Relaxed structures: Cd6SSe5

In Cd6SSe5, one Se atom in 15 (site 3 of 5) was replaced by As or Te. All runs used one cell of 36 atoms, in which the atoms and the lattice relaxed.

Cd6SSe5 (P3m1), relaxed in optB88-vdW (SIESTA):
{"group": "P3m1", "cell": {"a": 4.317, "c": 21.171}, "sites": [["Cd", "1b", "1/3", "2/3", 0.0036], ["Cd", "1b", "1/3", "2/3", 0.3269], ["Cd", "1b", "1/3", "2/3", 0.6654], ["Cd", "1c", "2/3", "1/3", 0.1726], ["Cd", "1c", "2/3", "1/3", 0.4963], ["Cd", "1c", "2/3", "1/3", 0.8346], ["S", "1b", "1/3", "2/3", 0.2064], ["Se", "1b", "1/3", "2/3", 0.5394], ["Se", "1b", "1/3", "2/3", 0.8777], ["Se", "1c", "2/3", "1/3", 0.0464], ["Se", "1c", "2/3", "1/3", 0.3704], ["Se", "1c", "2/3", "1/3", 0.7086]]}

As substituting for Se (site 3 of 5) in Cd6SSe5 (P3m1), 1 in 15, relaxed in PBEsol (VASP):
{"group": "P31m", "cell": {"a": 7.38, "c": 21.071}, "sites": [["As", "1a", 0, 0, 0.3731], ["Cd", "1a", 0, 0, 0.1728], ["Cd", "1a", 0, 0, 0.4947], ["Cd", "1a", 0, 0, 0.8336], ["Cd", "2b", "1/3", "2/3", 0.1713], ["Cd", "2b", "1/3", "2/3", 0.496], ["Cd", "2b", "1/3", "2/3", 0.8347], ["Cd", "3c", 0, 0.3244, 0.3268], ["Cd", "3c", 0, 0.3324, 0.003], ["Cd", "3c", 0, 0.3345, 0.6655], ["S", "3c", 0, 0.3348, 0.2064], ["Se", "1a", 0, 0, 0.047], ["Se", "1a", 0, 0, 0.7085], ["Se", "2b", "1/3", "2/3", 0.0459], ["Se", "2b", "1/3", "2/3", 0.3702], ["Se", "2b", "1/3", "2/3", 0.7095], ["Se", "3c", 0, 0.3326, 0.8778], ["Se", "3c", 0, 0.334, 0.5406]]}

As substituting for Se (site 3 of 5) in Cd6SSe5 (P3m1), 1 in 15, relaxed in optB88-vdW (SIESTA):
{"group": "P31m", "cell": {"a": 7.448, "c": 21.319}, "sites": [["As", "1a", 0, 0, 0.3741], ["Cd", "1a", 0, 0, 0.172], ["Cd", "1a", 0, 0, 0.4954], ["Cd", "1a", 0, 0, 0.8333], ["Cd", "2b", "1/3", "2/3", 0.1713], ["Cd", "2b", "1/3", "2/3", 0.4957], ["Cd", "2b", "1/3", "2/3", 0.8349], ["Cd", "3c", 0, 0.3221, 0.3261], ["Cd", "3c", 0, 0.3327, 0.0029], ["Cd", "3c", 0, 0.3349, 0.6657], ["S", "3c", 0, 0.3346, 0.2061], ["Se", "1a", 0, 0, 0.0467], ["Se", "1a", 0, 0, 0.7085], ["Se", "2b", "1/3", "2/3", 0.0461], ["Se", "2b", "1/3", "2/3", 0.3699], ["Se", "2b", "1/3", "2/3", 0.71], ["Se", "3c", 0, 0.3325, 0.878], ["Se", "3c", 0, 0.3347, 0.5409]]}

Te substituting for Se (site 3 of 5) in Cd6SSe5 (P3m1), 1 in 15, relaxed in PBEsol (VASP):
{"group": "P31m", "cell": {"a": 7.434, "c": 21.034}, "sites": [["Cd", "1a", 0, 0, 0.1732], ["Cd", "1a", 0, 0, 0.504], ["Cd", "1a", 0, 0, 0.8335], ["Cd", "2b", "1/3", "2/3", 0.1693], ["Cd", "2b", "1/3", "2/3", 0.4972], ["Cd", "2b", "1/3", "2/3", 0.8357], ["Cd", "3c", 0, 0.3311, 0.0027], ["Cd", "3c", 0, 0.3356, 0.6672], ["Cd", "3c", 0, 0.348, 0.3245], ["S", "3c", 0, 0.3361, 0.2043], ["Se", "1a", 0, 0, 0.0468], ["Se", "1a", 0, 0, 0.708], ["Se", "2b", "1/3", "2/3", 0.0438], ["Se", "2b", "1/3", "2/3", 0.3713], ["Se", "2b", "1/3", "2/3", 0.7102], ["Se", "3c", 0, 0.3319, 0.8772], ["Se", "3c", 0, 0.3371, 0.5417], ["Te", "1a", 0, 0, 0.3715]]}

Te substituting for Se (site 3 of 5) in Cd6SSe5 (P3m1), 1 in 15, relaxed in optB88-vdW (SIESTA):
{"group": "P31m", "cell": {"a": 7.503, "c": 21.26}, "sites": [["Cd", "1a", 0, 0, 0.1738], ["Cd", "1a", 0, 0, 0.5036], ["Cd", "1a", 0, 0, 0.8328], ["Cd", "2b", "1/3", "2/3", 0.1688], ["Cd", "2b", "1/3", "2/3", 0.4976], ["Cd", "2b", "1/3", "2/3", 0.8363], ["Cd", "3c", 0, 0.3301, 0.0028], ["Cd", "3c", 0, 0.3364, 0.6674], ["Cd", "3c", 0, 0.3502, 0.3238], ["S", "3c", 0, 0.3366, 0.2039], ["Se", "1a", 0, 0, 0.0475], ["Se", "1a", 0, 0, 0.7076], ["Se", "2b", "1/3", "2/3", 0.0435], ["Se", "2b", "1/3", "2/3", 0.3716], ["Se", "2b", "1/3", "2/3", 0.7107], ["Se", "3c", 0, 0.3314, 0.8774], ["Se", "3c", 0, 0.3368, 0.542], ["Te", "1a", 0, 0, 0.3707]]}
